Relaxed structures: Al2CS

In Al2CS, one S atom in 7 was replaced by Cl, As or Sb. All runs used one cell of 28 atoms, in which the atoms and the lattice relaxed.

Cl substituting for S in Al2CS (R3m), 1 in 7, relaxed in PBEsol (GPAW):
{"group": "R3", "cell": {"a": 9.069, "c": 18.207}, "sites": [["Al", "3a", 0, 0, 0.0496], ["Al", "3a", 0, 0, 0.5986], ["Al", "9b", 0.0482, 0.2387, 0.2587], ["Al", "9b", 0.05, 0.2402, 0.7171], ["Al", "9b", 0.129, 0.7178, 0.0471], ["Al", "9b", 0.1441, 0.7154, 0.5913], ["C", "3a", 0, 0, 0.9442], ["C", "9b", 0.0474, 0.2378, 0.6118], ["C", "9b", 0.1435, 0.7146, 0.9434], ["Cl", "3a", 0, 0, 0.4468], ["S", "9b", 0.0487, 0.2394, 0.1172], ["S", "9b", 0.144, 0.717, 0.4502]]}

As substituting for S in Al2CS (R3m), 1 in 7, relaxed in PBEsol (GPAW):
{"group": "R3", "cell": {"a": 9.124, "c": 18.17}, "sites": [["Al", "3a", 0, 0, 0.3777], ["Al", "3a", 0, 0, 0.8383], ["Al", "9b", 0.0478, 0.8106, 0.0452], ["Al", "9b", 0.0492, 0.8104, 0.5058], ["Al", "9b", 0.1397, 0.4287, 0.3761], ["Al", "9b", 0.1433, 0.4291, 0.839], ["As", "3a", 0, 0, 0.9743], ["C", "3a", 0, 0, 0.4836], ["C", "9b", 0.0479, 0.8076, 0.1518], ["C", "9b", 0.1404, 0.4268, 0.4816], ["S", "9b", 0.0434, 0.8079, 0.6464], ["S", "9b", 0.1448, 0.4316, 0.9795]]}

Sb substituting for S in Al2CS (R3m), 1 in 7, relaxed in PBEsol (GPAW):
{"group": "R3", "cell": {"a": 9.158, "c": 18.404}, "sites": [["Al", "3a", 0, 0, 0.1694], ["Al", "3a", 0, 0, 0.6211], ["Al", "9b", 0.0425, 0.2397, 0.2914], ["Al", "9b", 0.0476, 0.2375, 0.8285], ["Al", "9b", 0.1348, 0.7167, 0.6178], ["Al", "9b", 0.1453, 0.7177, 0.1609], ["C", "3a", 0, 0, 0.5161], ["C", "9b", 0.0467, 0.2416, 0.1872], ["C", "9b", 0.1397, 0.7149, 0.5128], ["S", "9b", 0.0468, 0.233, 0.6866], ["S", "9b", 0.1408, 0.7077, 0.0195], ["Sb", "3a", 0, 0, 0.0291]]}
